Relaxed structures: InGaAlP3

Biaxial strain was applied to InGaAlP3 in the (0001) plane. Positive strain is tensile. Indices refer to the conventional cell of the ordered crystal (P3m1). The atoms and the rest of the lattice relaxed, so that the only stress is the imposed one.

InGaAlP3 (P3m1), -2% biaxial strain in the (0001) plane, relaxed in PBEsol (VASP):
{"group": "P3m1", "cell": {"a": 3.873, "c": 9.831}, "sites": [["Al", "1b", "1/3", "2/3", 0.3275], ["Ga", "1a", 0, 0, 0.008], ["In", "1c", "2/3", "1/3", 0.6715], ["P", "1a", 0, 0, 0.248], ["P", "1b", "1/3", "2/3", 0.5663], ["P", "1c", "2/3", "1/3", 0.9287]]}

InGaAlP3 (P3m1), -1% biaxial strain in the (0001) plane, relaxed in PBEsol (VASP):
{"group": "P3m1", "cell": {"a": 3.912, "c": 9.777}, "sites": [["Al", "1b", "1/3", "2/3", 0.3269], ["Ga", "1a", 0, 0, 0.0074], ["In", "1c", "2/3", "1/3", 0.6702], ["P", "1a", 0, 0, 0.249], ["P", "1b", "1/3", "2/3", 0.5672], ["P", "1c", "2/3", "1/3", 0.9293]]}

InGaAlP3 (P3m1), +1% biaxial strain in the (0001) plane, relaxed in PBEsol (VASP):
{"group": "P3m1", "cell": {"a": 3.991, "c": 9.672}, "sites": [["Al", "1b", "1/3", "2/3", 0.3258], ["Ga", "1a", 0, 0, 0.0062], ["In", "1c", "2/3", "1/3", 0.6677], ["P", "1a", 0, 0, 0.2509], ["P", "1b", "1/3", "2/3", 0.5691], ["P", "1c", "2/3", "1/3", 0.9302]]}

InGaAlP3 (P3m1), +2% biaxial strain in the (0001) plane, relaxed in PBEsol (VASP):
{"group": "P3m1", "cell": {"a": 4.031, "c": 9.623}, "sites": [["Al", "1b", "1/3", "2/3", 0.3253], ["Ga", "1a", 0, 0, 0.0056], ["In", "1c", "2/3", "1/3", 0.6665], ["P", "1a", 0, 0, 0.2518], ["P", "1b", "1/3", "2/3", 0.57], ["P", "1c", "2/3", "1/3", 0.9307]]}

InGaAlP3 (P3m1), +2% biaxial strain in the (0001) plane, other dimensions held, relaxed in PBEsol (VASP):
{"group": "P3m1", "cell": {"a": 4.031, "c": 9.723}, "sites": [["Al", "1b", "1/3", "2/3", 0.326], ["Ga", "1a", 0, 0, 0.0062], ["In", "1c", "2/3", "1/3", 0.6671], ["P", "1a", 0, 0, 0.2512], ["P", "1b", "1/3", "2/3", 0.5695], ["P", "1c", "2/3", "1/3", 0.9301]]}
